Relaxed structures: Ag7Al

In Ag7Al, a fraction x of the Al atoms was replaced by Sn. Every composition used one cell of 24 atoms with 3 of these sites, and the atoms and the lattice relaxed.

Ag7Al (Immm), relaxed in PBEsol (VASP):
{"group": "Immm", "cell": {"a": 5.709, "b": 5.718, "c": 8.06}, "sites": [["Ag", "2a", 0, 0, 0], ["Ag", "2b", 0, 0.5, 0.5], ["Ag", "2d", 0, 0.5, 0], ["Ag", "8k", 0.25, 0.25, 0.25], ["Al", "2c", 0, 0, 0.5]]}

Ag7Sn (Immm), relaxed in PBEsol (VASP):
{"group": "Immm", "cell": {"a": 5.808, "b": 5.818, "c": 8.206}, "sites": [["Ag", "2a", 0, 0, 0], ["Ag", "2b", 0, 0.5, 0.5], ["Ag", "2d", 0, 0.5, 0], ["Ag", "8k", 0.25, 0.25, 0.25], ["Sn", "2c", 0, 0, 0.5]]}
